Relaxed structures: Sn3S2Se4

Hydrostatic pressure was applied to Sn3S2Se4. The atoms and the lattice relaxed at each pressure.

Sn3S2Se4 (R3), at 0.5 GPa, relaxed in PBE+D3(BJ) (VASP):
{"group": "R3", "cell": {"a": 6.538, "c": 17.629}, "sites": [["S", "3a", 0, 0, 0.4176], ["S", "3a", 0, 0, 0.7512], ["Se", "3a", 0, 0, 0.0932], ["Se", "9b", 0.0025, 0.6681, 0.5775], ["Sn", "9b", 0.0001, 0.3375, 0.0019]]}

Sn3S2Se4 (R3), at 1 GPa, relaxed in PBE+D3(BJ) (VASP):
{"group": "R3", "cell": {"a": 6.526, "c": 17.445}, "sites": [["S", "3a", 0, 0, 0.2479], ["S", "3a", 0, 0, 0.5815], ["Se", "3a", 0, 0, 0.9059], ["Se", "9b", 0.0011, 0.6651, 0.7568], ["Sn", "9b", 0.0042, 0.3335, 0.3314]]}

Sn3S2Se4 (R3), at 1.5 GPa, relaxed in PBE+D3(BJ) (VASP):
{"group": "R3", "cell": {"a": 6.514, "c": 17.289}, "sites": [["S", "3a", 0, 0, 0.4193], ["S", "3a", 0, 0, 0.7529], ["Se", "3a", 0, 0, 0.0948], ["Se", "9b", 0.0028, 0.6684, 0.5758], ["Sn", "9b", 0.0002, 0.3376, 0.0019]]}

Sn3S2Se4 (R3), at 2 GPa, relaxed in PBE+D3(BJ) (VASP):
{"group": "R3", "cell": {"a": 6.503, "c": 17.152}, "sites": [["S", "3a", 0, 0, 0.2465], ["S", "3a", 0, 0, 0.5801], ["Se", "3a", 0, 0, 0.9045], ["Se", "9b", 0.0011, 0.6648, 0.7583], ["Sn", "9b", 0.0043, 0.3335, 0.3314]]}
